Relaxed structures: Hf2NbS3Te3

In Hf2NbS3Te3, one Nb atom in 4 was replaced by Ta or Bi. All runs used one cell of 36 atoms, in which the atoms and the lattice relaxed.

Hf2NbS3Te3 (P3m1), relaxed in HSE06+D3(BJ):
{"group": "P3m1", "cell": {"a": 3.61, "c": 18.395}, "sites": [["Hf", "1a", 0, 0, 0.3349], ["Hf", "1a", 0, 0, 0.9972], ["Nb", "1a", 0, 0, 0.6587], ["S", "1b", "1/3", "2/3", 0.0756], ["S", "1c", "2/3", "1/3", 0.5852], ["S", "1c", "2/3", "1/3", 0.9187], ["Te", "1b", "1/3", "2/3", 0.4375], ["Te", "1b", "1/3", "2/3", 0.7598], ["Te", "1c", "2/3", "1/3", 0.2323]]}

Ta substituting for Nb in Hf2NbS3Te3 (P3m1), 1 in 4, relaxed in r2SCAN+D3(BJ) (doubtful: the cells may differ in a second way, such as a distortion that only some of them made, so their differences needn't come from the stated change):
{"group": "P3m1", "cell": {"a": 7.387, "c": 19.162}, "sites": [["Hf", "1a", 0, 0, 0.0021], ["Hf", "1a", 0, 0, 0.6662], ["Hf", "3d", 0.0001, 0.5, 0.6658], ["Hf", "3d", 0.0001, 0.5001, 0.0023], ["Nb", "3d", 0.5131, 0.0262, 0.3412], ["S", "1b", "1/3", "2/3", 0.9286], ["S", "1c", "2/3", "1/3", 0.0762], ["S", "1c", "2/3", "1/3", 0.4161], ["S", "3d", 0.1647, 0.3294, 0.4073], ["S", "3d", 0.1666, 0.3332, 0.0758], ["S", "3d", 0.3337, 0.1669, 0.9286], ["Ta", "1a", 0, 0, 0.3441], ["Te", "1b", "1/3", "2/3", 0.2488], ["Te", "1b", "1/3", "2/3", 0.5682], ["Te", "1c", "2/3", "1/3", 0.7632], ["Te", "3d", 0.1668, 0.3337, 0.7633], ["Te", "3d", 0.3289, 0.1645, 0.2427], ["Te", "3d", 0.3327, 0.1664, 0.5686]]}

Ta substituting for Nb in Hf2NbS3Te3 (P3m1), 1 in 4, relaxed in rVV10 (doubtful: the cells may differ in a second way, such as a distortion that only some of them made, so their differences needn't come from the stated change):
{"group": "P3m1", "cell": {"a": 7.463, "c": 19.2}, "sites": [["Hf", "1a", 0, 0, 0.0022], ["Hf", "1a", 0, 0, 0.6672], ["Hf", "3d", 0.0001, 0.5, 0.6665], ["Hf", "3d", 0.0002, 0.5001, 0.0025], ["Nb", "3d", 0.5138, 0.0276, 0.3405], ["S", "1b", "1/3", "2/3", 0.9278], ["S", "1c", "2/3", "1/3", 0.0774], ["S", "1c", "2/3", "1/3", 0.4172], ["S", "3d", 0.1652, 0.3304, 0.4074], ["S", "3d", 0.1666, 0.3332, 0.0769], ["S", "3d", 0.3338, 0.1669, 0.9277], ["Ta", "1a", 0, 0, 0.3439], ["Te", "1b", "1/3", "2/3", 0.2463], ["Te", "1b", "1/3", "2/3", 0.567], ["Te", "1c", "2/3", "1/3", 0.7657], ["Te", "3d", 0.1669, 0.3338, 0.7659], ["Te", "3d", 0.3289, 0.1644, 0.2402], ["Te", "3d", 0.3324, 0.1662, 0.5675]]}

Ta substituting for Nb in Hf2NbS3Te3 (P3m1), 1 in 4, relaxed in HSE06+D3(BJ) (doubtful: the cells may differ in a second way, such as a distortion that only some of them made, so their differences needn't come from the stated change):
{"group": "P3m1", "cell": {"a": 7.228, "c": 18.411}, "sites": [["Hf", "1a", 0, 0, 0.0026], ["Hf", "1a", 0, 0, 0.6656], ["Hf", "3d", 0, 0.5, 0.6653], ["Hf", "3d", 0.0001, 0.5001, 0.0028], ["Nb", "3d", 0.5067, 0.0134, 0.3407], ["S", "1b", "1/3", "2/3", 0.9246], ["S", "1c", "2/3", "1/3", 0.0814], ["S", "1c", "2/3", "1/3", 0.4166], ["S", "3d", 0.1651, 0.3303, 0.4132], ["S", "3d", 0.1666, 0.3333, 0.0811], ["S", "3d", 0.3336, 0.1668, 0.9245], ["Ta", "1a", 0, 0, 0.3425], ["Te", "1b", "1/3", "2/3", 0.2425], ["Te", "1b", "1/3", "2/3", 0.5629], ["Te", "1c", "2/3", "1/3", 0.7678], ["Te", "3d", 0.1668, 0.3336, 0.7678], ["Te", "3d", 0.3305, 0.1652, 0.2393], ["Te", "3d", 0.3329, 0.1665, 0.5631]]}

Bi substituting for Nb in Hf2NbS3Te3 (P3m1), 1 in 4, relaxed in r2SCAN+D3(BJ):
{"group": "P3m1", "cell": {"a": 7.516, "c": 19.045}, "sites": [["Bi", "1a", 0, 0, 0.351], ["Hf", "1a", 0, 0, 0.0021], ["Hf", "1a", 0, 0, 0.6658], ["Hf", "3d", 0.0003, 0.5002, 0.0021], ["Hf", "3d", 0.5, 0.0001, 0.6661], ["Nb", "3d", 0.5031, 0.0062, 0.3389], ["S", "1b", "1/3", "2/3", 0.9295], ["S", "1c", "2/3", "1/3", 0.0751], ["S", "1c", "2/3", "1/3", 0.4066], ["S", "3d", 0.1667, 0.3333, 0.0747], ["S", "3d", 0.1866, 0.3732, 0.4123], ["S", "3d", 0.3336, 0.1668, 0.9296], ["Te", "1b", "1/3", "2/3", 0.2433], ["Te", "1b", "1/3", "2/3", 0.5701], ["Te", "1c", "2/3", "1/3", 0.7629], ["Te", "3d", 0.1665, 0.3329, 0.7627], ["Te", "3d", 0.3337, 0.1668, 0.5691], ["Te", "3d", 0.3423, 0.1712, 0.2424]]}

Bi substituting for Nb in Hf2NbS3Te3 (P3m1), 1 in 4, relaxed in rVV10:
{"group": "P3m1", "cell": {"a": 7.603, "c": 19.036}, "sites": [["Bi", "1a", 0, 0, 0.3513], ["Hf", "1a", 0, 0, 0.0021], ["Hf", "1a", 0, 0, 0.6666], ["Hf", "3d", 0.0004, 0.5002, 0.0021], ["Hf", "3d", 0.5001, 0.0002, 0.667], ["Nb", "3d", 0.5034, 0.0067, 0.3384], ["S", "1b", "1/3", "2/3", 0.9284], ["S", "1c", "2/3", "1/3", 0.0762], ["S", "1c", "2/3", "1/3", 0.4071], ["S", "3d", 0.1667, 0.3334, 0.0757], ["S", "3d", 0.1876, 0.3752, 0.413], ["S", "3d", 0.3336, 0.1668, 0.9287], ["Te", "1b", "1/3", "2/3", 0.2406], ["Te", "1b", "1/3", "2/3", 0.5693], ["Te", "1c", "2/3", "1/3", 0.7654], ["Te", "3d", 0.1665, 0.3329, 0.7651], ["Te", "3d", 0.3337, 0.1669, 0.5681], ["Te", "3d", 0.3428, 0.1714, 0.2396]]}

Bi substituting for Nb in Hf2NbS3Te3 (P3m1), 1 in 4, relaxed in HSE06+D3(BJ):
{"group": "P3m1", "cell": {"a": 7.382, "c": 18.276}, "sites": [["Bi", "1a", 0, 0, 0.3545], ["Hf", "1a", 0, 0, 0.0024], ["Hf", "1a", 0, 0, 0.6648], ["Hf", "3d", 0.0004, 0.5002, 0.0025], ["Hf", "3d", 0.5001, 0.0003, 0.6654], ["Nb", "3d", 0.5039, 0.0079, 0.3385], ["S", "1b", "1/3", "2/3", 0.9255], ["S", "1c", "2/3", "1/3", 0.0802], ["S", "1c", "2/3", "1/3", 0.41], ["S", "3d", 0.1667, 0.3333, 0.0793], ["S", "3d", 0.1878, 0.3757, 0.4163], ["S", "3d", 0.3338, 0.1669, 0.9257], ["Te", "1b", "1/3", "2/3", 0.2397], ["Te", "1b", "1/3", "2/3", 0.5652], ["Te", "1c", "2/3", "1/3", 0.7669], ["Te", "3d", 0.1664, 0.3327, 0.7665], ["Te", "3d", 0.3339, 0.167, 0.5635], ["Te", "3d", 0.3389, 0.1695, 0.2392]]}
